Relaxed structures: MnCo2Al4

In MnCo2Al4, every Co atom was replaced by Fe, Ni or Rh. Each began in the structure of MnCo2Al4, and the atoms and the lattice relaxed within its symmetry.

MnRh2Al4 (R-3m), held on the lattice of MnCo2Al4, spin-polarized, relaxed in PBEsol (VASP):
{"group": "R-3m", "cell": {"a": 4.052, "c": 19.28}, "sites": [["Al", "6c", 0, 0, 0.1311], ["Al", "6c", 0, 0, 0.388], ["Mn", "3a", 0, 0, 0], ["Rh", "6c", 0, 0, 0.2569]]}
